Relaxed structures: Mg6SO3Se2

Biaxial strain was applied to Mg6SO3Se2 in the (100) plane. Positive strain is tensile. Indices refer to the conventional cell of the ordered crystal (P1). The atoms and the rest of the lattice relaxed, so that the only stress is the imposed one.

Mg6SO3Se2 (P1), relaxed in r2SCAN+rVV10:
12
Lattice="-3.4689 -5.3905 -0.0248 6.4123 -0.0369 -0.0307 -0.7665 1.3686 5.9425" pbc="T T T"
Mg 0.336 -3.266 0.202
O -1.546 -3.285 0.711
Se 1.922 -1.39 0.749
S 1.767 -5.064 0.758
Mg -1.612 -3.834 2.782
Mg 2.355 -1.643 3.182
Mg 5.063 0.507 3.198
Se -0.257 -1.785 3.647
O 2.997 -3.473 3.675
O 3.161 0.081 3.762
Mg -3.252 -3.342 5.684
Mg 3.425 -0.24 5.766

Mg6SO3Se2 (P1), +1% biaxial strain in the (100) plane, relaxed in r2SCAN:
12
Lattice="-3.4876 -5.4587 -0.0525 6.4823 -0.0601 -0.0512 -0.7975 1.4323 5.9357" pbc="T T T"
Mg 0.343 -3.328 0.172
S 1.789 -5.143 0.699
O -1.55 -3.336 0.691
Se 1.941 -1.433 0.701
Mg -1.621 -3.836 2.783
Mg 2.382 -1.644 3.148
Mg 5.116 0.518 3.175
O 3.028 -3.498 3.631
Se -0.262 -1.77 3.61
O 3.197 0.092 3.735
Mg -3.301 -3.345 5.672
Mg 3.444 -0.225 5.749

Mg6SO3Se2 (P1), +1% biaxial strain in the (100) plane, relaxed in PBEsol:
12
Lattice="-3.5505 -5.4571 -0.0146 6.5037 0.0009 -0.0065 -0.7468 1.3496 5.8861" pbc="T T T"
Mg 0.309 -3.302 0.221
O -1.589 -3.335 0.726
Se 1.932 -1.414 0.729
S 1.759 -5.109 0.764
Mg -1.635 -3.888 2.791
Mg 2.402 -1.648 3.172
Mg 5.15 0.551 3.203
Se -0.252 -1.811 3.599
O 3.038 -3.493 3.667
O 3.228 0.089 3.736
Mg -3.304 -3.411 5.656
Mg 3.497 -0.257 5.745

Mg6SO3Se2 (P1), +1% biaxial strain in the (100) plane, relaxed in r2SCAN+rVV10:
12
Lattice="-3.5029 -5.4443 -0.0355 6.4757 -0.0376 -0.0338 -0.7764 1.3946 5.9046" pbc="T T T"
Mg 0.331 -3.304 0.194
S 1.774 -5.114 0.724
O -1.561 -3.325 0.704
Se 1.937 -1.417 0.713
Mg -1.623 -3.852 2.78
Mg 2.381 -1.647 3.153
Mg 5.118 0.523 3.179
O 3.025 -3.492 3.639
Se -0.259 -1.787 3.602
O 3.2 0.086 3.729
Mg -3.292 -3.364 5.655
Mg 3.457 -0.239 5.736

Mg6SO3Se2 (P1), +2% biaxial strain in the (100) plane, relaxed in r2SCAN:
12
Lattice="-3.5221 -5.5128 -0.0568 6.5465 -0.0607 -0.0513 -0.8044 1.4491 5.8963" pbc="T T T"
Mg 0.339 -3.363 0.171
S 1.798 -5.189 0.673
O -1.565 -3.374 0.687
Se 1.958 -1.454 0.673
Mg -1.634 -3.862 2.78
Mg 2.41 -1.657 3.125
Mg 5.171 0.525 3.157
O 3.058 -3.524 3.601
Se -0.263 -1.782 3.569
O 3.239 0.087 3.707
Mg -3.336 -3.376 5.645
Mg 3.479 -0.23 5.722

Mg6SO3Se2 (P1), +2% biaxial strain in the (100) plane, relaxed in PBEsol:
12
Lattice="-3.5857 -5.5111 -0.025 6.5681 0.0009 -0.0108 -0.758 1.3762 5.8443" pbc="T T T"
Mg 0.303 -3.34 0.213
S 1.767 -5.158 0.728
O -1.604 -3.375 0.718
Se 1.948 -1.442 0.691
Mg -1.649 -3.906 2.787
Mg 2.428 -1.651 3.141
Mg 5.204 0.568 3.181
O 3.065 -3.51 3.628
Se -0.256 -1.812 3.55
O 3.266 0.095 3.7
Mg -3.345 -3.433 5.624
Mg 3.529 -0.254 5.71

Mg6SO3Se2 (P1), +2% biaxial strain in the (100) plane, relaxed in r2SCAN+rVV10:
12
Lattice="-3.5375 -5.4982 -0.0446 6.5399 -0.038 -0.0371 -0.7863 1.4187 5.8657" pbc="T T T"
Mg 0.326 -3.342 0.188
S 1.784 -5.164 0.691
O -1.575 -3.365 0.697
Se 1.954 -1.443 0.679
Mg -1.636 -3.871 2.776
Mg 2.407 -1.652 3.125
Mg 5.171 0.538 3.159
O 3.053 -3.511 3.603
Se -0.263 -1.79 3.556
O 3.239 0.09 3.696
Mg -3.33 -3.388 5.625
Mg 3.49 -0.238 5.705

Mg6SO3Se2 (P1), +3% biaxial strain in the (100) plane, relaxed in r2SCAN:
12
Lattice="-3.5567 -5.5667 -0.0591 6.6106 -0.0611 -0.0502 -0.8107 1.4641 5.8559" pbc="T T T"
Mg 0.335 -3.396 0.172
S 1.808 -5.235 0.65
Se 1.975 -1.473 0.648
O -1.581 -3.412 0.684
Mg -1.648 -3.888 2.775
Mg 2.44 -1.671 3.104
Mg 5.226 0.528 3.14
Se -0.266 -1.795 3.529
O 3.089 -3.552 3.574
O 3.282 0.08 3.681
Mg -3.37 -3.408 5.616
Mg 3.515 -0.237 5.695

Mg6SO3Se2 (P1), +3% biaxial strain in the (100) plane, relaxed in PBEsol:
12
Lattice="-3.621 -5.565 -0.0293 6.6324 0.001 -0.0111 -0.7659 1.395 5.7991" pbc="T T T"
Mg 0.297 -3.374 0.212
S 1.775 -5.204 0.699
O -1.619 -3.414 0.713
Se 1.965 -1.464 0.659
Mg -1.661 -3.932 2.785
Mg 2.456 -1.661 3.114
Mg 5.258 0.578 3.161
Se -0.259 -1.822 3.503
O 3.095 -3.534 3.594
O 3.307 0.093 3.667
Mg -3.382 -3.461 5.592
Mg 3.564 -0.257 5.679

Mg6SO3Se2 (P1), +3% biaxial strain in the (100) plane, relaxed in r2SCAN+rVV10:
12
Lattice="-3.5723 -5.5519 -0.0472 6.6039 -0.0382 -0.0363 -0.793 1.4344 5.8237" pbc="T T T"
Mg 0.322 -3.375 0.19
S 1.793 -5.209 0.667
O -1.591 -3.402 0.693
Se 1.971 -1.462 0.652
Mg -1.649 -3.899 2.773
Mg 2.436 -1.665 3.102
Mg 5.226 0.543 3.141
Se -0.266 -1.804 3.515
O 3.084 -3.538 3.574
O 3.281 0.084 3.668
Mg -3.365 -3.419 5.596
Mg 3.525 -0.244 5.677

Mg6SO3Se2 (P1), +3% biaxial strain in the (100) plane, other dimensions held, relaxed in r2SCAN:
12
Lattice="-3.5567 -5.5667 -0.046 6.6107 -0.0614 -0.0517 -0.812 1.451 5.9752" pbc="T T T"
Mg 0.341 -3.396 0.177
S 1.811 -5.237 0.697
O -1.58 -3.407 0.692
Se 1.976 -1.464 0.697
Mg -1.661 -3.878 2.814
Mg 2.439 -1.682 3.171
Mg 5.222 0.506 3.195
Se -0.261 -1.811 3.635
O 3.088 -3.565 3.663
O 3.287 0.059 3.769
Mg -3.37 -3.422 5.727
Mg 3.507 -0.242 5.797

Mg6SO3Se2 (P1), +3% biaxial strain in the (100) plane, other dimensions held, relaxed in PBEsol:
12
Lattice="-3.6209 -5.5652 0.0012 6.6325 0.0009 0.0011 -0.7546 1.3543 5.9251" pbc="T T T"
Mg 0.305 -3.365 0.236
O -1.619 -3.405 0.732
Se 1.966 -1.441 0.733
S 1.776 -5.201 0.775
Mg -1.663 -3.952 2.838
Mg 2.466 -1.697 3.202
Mg 5.261 0.532 3.228
Se -0.247 -1.86 3.631
O 3.103 -3.57 3.714
O 3.317 0.053 3.772
Mg -3.369 -3.499 5.719
Mg 3.566 -0.286 5.802

Mg6SO3Se2 (P1), +3% biaxial strain in the (100) plane, other dimensions held, relaxed in r2SCAN+rVV10:
12
Lattice="-3.5723 -5.552 -0.0256 6.604 -0.0384 -0.0321 -0.7891 1.4087 5.9429" pbc="T T T"
Mg 0.328 -3.372 0.202
S 1.795 -5.209 0.726
O -1.59 -3.396 0.706
Se 1.971 -1.449 0.71
Mg -1.657 -3.903 2.819
Mg 2.44 -1.687 3.177
Mg 5.225 0.512 3.2
Se -0.257 -1.828 3.627
O 3.086 -3.561 3.675
O 3.288 0.055 3.762
Mg -3.361 -3.444 5.713
Mg 3.522 -0.26 5.786
